Crystal record: SnCSi10 (Cm)

SnCSi10 was modelled from GeSi5 (Amm2; itself made from Si by substitution) by replacing Ge by Sn, then replacing 50% of the Sn by C in an ordered pattern.

Method
We optimised the atoms and lattice with plane-wave PBE, keeping the symmetry. For comparison we relaxed it with the machine-learned potential PET-MAD-S 1.6.

Computing times, on virtual CPUs of a shared Intel Xeon (Granite Rapids) server
Method | k-points | One run
PBE | 8×5×8 | 3.6 min on 1 CPU
r2SCAN | 8×5×8 | 5.5 min on 1 CPU
PET-MAD-S 1.6 | n/a | under 1 s on 1 CPU
One run is the wall time to compute the 12-atom cell from scratch, at fixed geometry with those k-points, plus any analysis of its bands, orbitals and charges, which differs between methods.

The density of states is a broadened average over interpolated bands, and can be 20% or more from the value at the Fermi level itself. The formation energy's elemental references include diamond-cubic C.

Structure
Monoclinic, Cm (No. 8), with a = 19.722 Å, b = 3.763 Å, c = 6.322 Å, β = 90.3°
Si 2a (0.8922, 0, 0.829), 2a (0.4381, 0, 0.320), 2a (0.8745, 0, 0.200), 2a (0.4455, 0, 0.695), 2a (0.2181, 0, 0.824), 2a (0.2358, 0, 0.198), 2a (0.5554, 0, 0.821), 2a (0.1174, 0, 0.317), 2a (0.5550, 0, 0.195), 2a (0.1097, 0, 0.691)
C 2a (0.7792, 0, 0.277)
Sn 2a (0.7791, 0, 0.632)

Properties
Formation energy (eV/atom): PBE gives 0.201, PET-MAD-S 1.6 gives 0.209
Volume per atom (Å³): PBE gives 19.55, PET-MAD-S 1.6 gives 19.26
Bulk modulus (GPa): PBE gives 88, PET-MAD-S 1.6 gives 91
Density of states within 0.4 eV of E_F (states/eV per atom): PBE gives 0.10
Shear modulus (GPa): PBE gives 57, PET-MAD-S 1.6 gives 57

It has no band gap in PBE.

Stability
At 0 K, PBE finds no imaginary vibration at the zone centre. In PBE it is unstable against its elements.